Crystal record: Ti3Cr3Si2 (R32)

This crystal was derived from V3Si (Pm-3n) by replacing V by Ti, then replacing 50% of the Ti by Cr in an ordered pattern.

Method
VASP relaxed the cell in r2SCAN, with PBE PAW potentials (Si, Ti_sv, Cr), a 450 eV cutoff, Gaussian smearing of 0.1 eV. That geometry also served for RPA@r2SCAN (VASP). A copy was also relaxed with PBEsol (VASP).

Computing times, on virtual CPUs of a shared Intel Xeon server
Method | k-points | One run
r2SCAN (VASP) | 8×8×8 | not given
r2SCAN (GPAW) | 8×8×8 | 2.8 min on 8 CPUs
PBEsol (VASP) | 8×8×8 | not given
revTPSS (VASP) | 8×8×8 | not given
MS1 (VASP) | 8×8×8 | not given
RPA@r2SCAN (VASP) | n/a | not given
One run is the wall time to compute the 8-atom cell from scratch, at fixed geometry with those k-points, plus any analysis of its bands, orbitals and charges, which differs between methods. The RPA's time for a cell covers about twenty starts of its program, on the primitive cell and several k-meshes, which count as one run.

The properties listed below are for a state with no moment on Cr. The RPA's numerical error is about 5 meV per atom in a crystal with a clear gap and 15 in one without, or at times three times that, so it doesn't resolve smaller differences. Its formation energies count from magnetic elements whose own energies can be 0.1 to 0.2 eV per atom off. The density of states is a broadened average over interpolated bands, and can be 20% or more from the value at the Fermi level itself.

Structure
data_Ti3Cr3Si2
_symmetry_space_group_name_H-M 'R32'
_symmetry_Int_Tables_number 155
_cell_length_a 6.706
_cell_length_b 6.706
_cell_length_c 8.136
_cell_angle_alpha 90
_cell_angle_beta 90
_cell_angle_gamma 120
loop_
_atom_site_label
_atom_site_fract_x
_atom_site_fract_y
_atom_site_fract_z
Si1 0 0 0.2562
Ti1 0 0.7431 0
Cr1 0 0.2517 0.5

Stability
At 0 K, the machine-learned potential MACE-MPA-0 finds no imaginary vibration in a supercell of 64 atoms. In RPA@r2SCAN (VASP), at the r2SCAN geometry, this crystal's energy of mixing from Ti3Si and Cr3Si in the Pm-3n structure is −1.4 meV/atom.

Properties
Property | Method and value
Formation energy (eV/atom) | r2SCAN gives −0.260, PBEsol gives −0.416, RPA@r2SCAN gives −0.329
Volume per atom (Å³) | r2SCAN gives 13.20, PBEsol gives 12.92
Density of states within 0.4 eV of E_F (states/eV per atom) | r2SCAN gives 1.09, PBEsol gives 1.18

It has no band gap in r2SCAN, and the states at the Fermi level are mainly Cr d and Ti d.